Relaxed structures: CaPdAl6

Biaxial strain was applied to CaPdAl6 in the (001) plane. Positive strain is tensile. Indices refer to the conventional cell of the ordered crystal (P4/mmm). The atoms and the rest of the lattice relaxed, so that the only stress is the imposed one.

CaPdAl6 (P4/mmm), relaxed in SG4 (VASP):
{"group": "P4/mmm", "cell": {"a": 4.203, "c": 8.633}, "sites": [["Al", "2h", 0.5, 0.5, 0.1466], ["Al", "4i", 0, 0.5, 0.3332], ["Ca", "1a", 0, 0, 0], ["Pd", "1b", 0, 0, 0.5]]}

CaPdAl6 (P4/mmm), relaxed in HISS (our DFT code):
{"group": "P4/mmm", "cell": {"a": 4.234, "c": 8.583}, "sites": [["Al", "2h", 0.5, 0.5, 0.1484], ["Al", "4i", 0, 0.5, 0.3338], ["Ca", "1a", 0, 0, 0], ["Pd", "1b", 0, 0, 0.5]]}

CaPdAl6 (P4/mmm), -0.8% biaxial strain in the (001) plane, relaxed in r2SCAN (our DFT code):
{"group": "P4/mmm", "cell": {"a": 4.201, "c": 8.683}, "sites": [["Al", "2h", 0.5, 0.5, 0.1468], ["Al", "4i", 0, 0.5, 0.3329], ["Ca", "1a", 0, 0, 0], ["Pd", "1b", 0, 0, 0.5]]}

CaPdAl6 (P4/mmm), -0.8% biaxial strain in the (001) plane, relaxed in PBEsol (our DFT code):
{"group": "P4/mmm", "cell": {"a": 4.171, "c": 8.705}, "sites": [["Al", "2h", 0.5, 0.5, 0.1455], ["Al", "4i", 0, 0.5, 0.3325], ["Ca", "1a", 0, 0, 0], ["Pd", "1b", 0, 0, 0.5]]}

CaPdAl6 (P4/mmm), -0.8% biaxial strain in the (001) plane, relaxed in vdW-DF-cx (VASP):
{"group": "P4/mmm", "cell": {"a": 4.186, "c": 8.72}, "sites": [["Al", "2h", 0.5, 0.5, 0.1457], ["Al", "4i", 0, 0.5, 0.3323], ["Ca", "1a", 0, 0, 0], ["Pd", "1b", 0, 0, 0.5]]}

CaPdAl6 (P4/mmm), -0.8% biaxial strain in the (001) plane, relaxed in SG4 (VASP):
{"group": "P4/mmm", "cell": {"a": 4.169, "c": 8.704}, "sites": [["Al", "2h", 0.5, 0.5, 0.1456], ["Al", "4i", 0, 0.5, 0.3327], ["Ca", "1a", 0, 0, 0], ["Pd", "1b", 0, 0, 0.5]]}

CaPdAl6 (P4/mmm), -0.8% biaxial strain in the (001) plane, relaxed in LAK (VASP):
{"group": "P4/mmm", "cell": {"a": 4.223, "c": 8.676}, "sites": [["Al", "2h", 0.5, 0.5, 0.1468], ["Al", "4i", 0, 0.5, 0.3304], ["Ca", "1a", 0, 0, 0], ["Pd", "1b", 0, 0, 0.5]]}

CaPdAl6 (P4/mmm), -0.8% biaxial strain in the (001) plane, relaxed in HISS (our DFT code):
{"group": "P4/mmm", "cell": {"a": 4.2, "c": 8.642}, "sites": [["Al", "2h", 0.5, 0.5, 0.1476], ["Al", "4i", 0, 0.5, 0.3333], ["Ca", "1a", 0, 0, 0], ["Pd", "1b", 0, 0, 0.5]]}

CaPdAl6 (P4/mmm), -0.8% biaxial strain in the (001) plane, relaxed in HSE06 (our DFT code):
{"group": "P4/mmm", "cell": {"a": 4.205, "c": 8.664}, "sites": [["Al", "2h", 0.5, 0.5, 0.1474], ["Al", "4i", 0, 0.5, 0.3333], ["Ca", "1a", 0, 0, 0], ["Pd", "1b", 0, 0, 0.5]]}

CaPdAl6 (P4/mmm), -1.6% biaxial strain in the (001) plane, relaxed in r2SCAN (our DFT code):
{"group": "P4/mmm", "cell": {"a": 4.167, "c": 8.755}, "sites": [["Al", "2h", 0.5, 0.5, 0.1459], ["Al", "4i", 0, 0.5, 0.3322], ["Ca", "1a", 0, 0, 0], ["Pd", "1b", 0, 0, 0.5]]}

CaPdAl6 (P4/mmm), -1.6% biaxial strain in the (001) plane, relaxed in PBEsol (our DFT code):
{"group": "P4/mmm", "cell": {"a": 4.137, "c": 8.784}, "sites": [["Al", "2h", 0.5, 0.5, 0.1446], ["Al", "4i", 0, 0.5, 0.3319], ["Ca", "1a", 0, 0, 0], ["Pd", "1b", 0, 0, 0.5]]}

CaPdAl6 (P4/mmm), -1.6% biaxial strain in the (001) plane, relaxed in vdW-DF-cx (VASP):
{"group": "P4/mmm", "cell": {"a": 4.152, "c": 8.797}, "sites": [["Al", "2h", 0.5, 0.5, 0.1447], ["Al", "4i", 0, 0.5, 0.3317], ["Ca", "1a", 0, 0, 0], ["Pd", "1b", 0, 0, 0.5]]}

CaPdAl6 (P4/mmm), -1.6% biaxial strain in the (001) plane, relaxed in SG4 (VASP):
{"group": "P4/mmm", "cell": {"a": 4.135, "c": 8.784}, "sites": [["Al", "2h", 0.5, 0.5, 0.1446], ["Al", "4i", 0, 0.5, 0.3321], ["Ca", "1a", 0, 0, 0], ["Pd", "1b", 0, 0, 0.5]]}

CaPdAl6 (P4/mmm), -1.6% biaxial strain in the (001) plane, relaxed in LAK (VASP):
{"group": "P4/mmm", "cell": {"a": 4.189, "c": 8.762}, "sites": [["Al", "2h", 0.5, 0.5, 0.1456], ["Al", "4i", 0, 0.5, 0.3295], ["Ca", "1a", 0, 0, 0], ["Pd", "1b", 0, 0, 0.5]]}

CaPdAl6 (P4/mmm), -1.6% biaxial strain in the (001) plane, relaxed in HISS (our DFT code):
{"group": "P4/mmm", "cell": {"a": 4.166, "c": 8.742}, "sites": [["Al", "2h", 0.5, 0.5, 0.1465], ["Al", "4i", 0, 0.5, 0.3328], ["Ca", "1a", 0, 0, 0], ["Pd", "1b", 0, 0, 0.5]]}

CaPdAl6 (P4/mmm), -1.6% biaxial strain in the (001) plane, relaxed in HSE06 (our DFT code):
{"group": "P4/mmm", "cell": {"a": 4.172, "c": 8.769}, "sites": [["Al", "2h", 0.5, 0.5, 0.1464], ["Al", "4i", 0, 0.5, 0.3329], ["Ca", "1a", 0, 0, 0], ["Pd", "1b", 0, 0, 0.5]]}

CaPdAl6 (P4/mmm), -2.4% biaxial strain in the (001) plane, relaxed in r2SCAN (our DFT code):
{"group": "P4/mmm", "cell": {"a": 4.133, "c": 8.835}, "sites": [["Al", "2h", 0.5, 0.5, 0.1451], ["Al", "4i", 0, 0.5, 0.3315], ["Ca", "1a", 0, 0, 0], ["Pd", "1b", 0, 0, 0.5]]}

CaPdAl6 (P4/mmm), -2.4% biaxial strain in the (001) plane, relaxed in PBEsol (our DFT code):
{"group": "P4/mmm", "cell": {"a": 4.103, "c": 8.862}, "sites": [["Al", "2h", 0.5, 0.5, 0.1437], ["Al", "4i", 0, 0.5, 0.3313], ["Ca", "1a", 0, 0, 0], ["Pd", "1b", 0, 0, 0.5]]}

CaPdAl6 (P4/mmm), -2.4% biaxial strain in the (001) plane, relaxed in vdW-DF-cx (VASP):
{"group": "P4/mmm", "cell": {"a": 4.118, "c": 8.876}, "sites": [["Al", "2h", 0.5, 0.5, 0.1439], ["Al", "4i", 0, 0.5, 0.3311], ["Ca", "1a", 0, 0, 0], ["Pd", "1b", 0, 0, 0.5]]}

CaPdAl6 (P4/mmm), -2.4% biaxial strain in the (001) plane, relaxed in SG4 (VASP):
{"group": "P4/mmm", "cell": {"a": 4.102, "c": 8.864}, "sites": [["Al", "2h", 0.5, 0.5, 0.1438], ["Al", "4i", 0, 0.5, 0.3316], ["Ca", "1a", 0, 0, 0], ["Pd", "1b", 0, 0, 0.5]]}

CaPdAl6 (P4/mmm), -2.4% biaxial strain in the (001) plane, relaxed in LAK (VASP):
{"group": "P4/mmm", "cell": {"a": 4.155, "c": 8.843}, "sites": [["Al", "2h", 0.5, 0.5, 0.1448], ["Al", "4i", 0, 0.5, 0.3286], ["Ca", "1a", 0, 0, 0], ["Pd", "1b", 0, 0, 0.5]]}

CaPdAl6 (P4/mmm), -2.4% biaxial strain in the (001) plane, relaxed in HISS (our DFT code):
{"group": "P4/mmm", "cell": {"a": 4.132, "c": 8.86}, "sites": [["Al", "2h", 0.5, 0.5, 0.1452], ["Al", "4i", 0, 0.5, 0.3318], ["Ca", "1a", 0, 0, 0], ["Pd", "1b", 0, 0, 0.5]]}

CaPdAl6 (P4/mmm), -2.4% biaxial strain in the (001) plane, relaxed in HSE06 (our DFT code):
{"group": "P4/mmm", "cell": {"a": 4.138, "c": 8.876}, "sites": [["Al", "2h", 0.5, 0.5, 0.1451], ["Al", "4i", 0, 0.5, 0.332], ["Ca", "1a", 0, 0, 0], ["Pd", "1b", 0, 0, 0.5]]}

CaPdAl6 (P4/mmm), -2.4% biaxial strain in the (001) plane, other dimensions held, relaxed in r2SCAN (our DFT code):
{"group": "P4/mmm", "cell": {"a": 4.133, "c": 8.607}, "sites": [["Al", "2h", 0.5, 0.5, 0.1455], ["Al", "4i", 0, 0.5, 0.3314], ["Ca", "1a", 0, 0, 0], ["Pd", "1b", 0, 0, 0.5]]}

CaPdAl6 (P4/mmm), -2.4% biaxial strain in the (001) plane, other dimensions held, relaxed in PBEsol (our DFT code):
{"group": "P4/mmm", "cell": {"a": 4.103, "c": 8.634}, "sites": [["Al", "2h", 0.5, 0.5, 0.1442], ["Al", "4i", 0, 0.5, 0.3309], ["Ca", "1a", 0, 0, 0], ["Pd", "1b", 0, 0, 0.5]]}

CaPdAl6 (P4/mmm), -2.4% biaxial strain in the (001) plane, other dimensions held, relaxed in vdW-DF-cx (VASP):
{"group": "P4/mmm", "cell": {"a": 4.118, "c": 8.648}, "sites": [["Al", "2h", 0.5, 0.5, 0.1444], ["Al", "4i", 0, 0.5, 0.3308], ["Ca", "1a", 0, 0, 0], ["Pd", "1b", 0, 0, 0.5]]}

CaPdAl6 (P4/mmm), -2.4% biaxial strain in the (001) plane, other dimensions held, relaxed in SG4 (VASP):
{"group": "P4/mmm", "cell": {"a": 4.102, "c": 8.632}, "sites": [["Al", "2h", 0.5, 0.5, 0.1443], ["Al", "4i", 0, 0.5, 0.3311], ["Ca", "1a", 0, 0, 0], ["Pd", "1b", 0, 0, 0.5]]}

CaPdAl6 (P4/mmm), -2.4% biaxial strain in the (001) plane, other dimensions held, relaxed in LAK (VASP):
{"group": "P4/mmm", "cell": {"a": 4.155, "c": 8.585}, "sites": [["Al", "2h", 0.5, 0.5, 0.1455], ["Al", "4i", 0, 0.5, 0.3291], ["Ca", "1a", 0, 0, 0], ["Pd", "1b", 0, 0, 0.5]]}

CaPdAl6 (P4/mmm), -2.4% biaxial strain in the (001) plane, other dimensions held, relaxed in HISS (our DFT code):
{"group": "P4/mmm", "cell": {"a": 4.132, "c": 8.583}, "sites": [["Al", "2h", 0.5, 0.5, 0.1462], ["Al", "4i", 0, 0.5, 0.3319], ["Ca", "1a", 0, 0, 0], ["Pd", "1b", 0, 0, 0.5]]}

CaPdAl6 (P4/mmm), -2.4% biaxial strain in the (001) plane, other dimensions held, relaxed in HSE06 (our DFT code):
{"group": "P4/mmm", "cell": {"a": 4.138, "c": 8.6}, "sites": [["Al", "2h", 0.5, 0.5, 0.1461], ["Al", "4i", 0, 0.5, 0.3319], ["Ca", "1a", 0, 0, 0], ["Pd", "1b", 0, 0, 0.5]]}
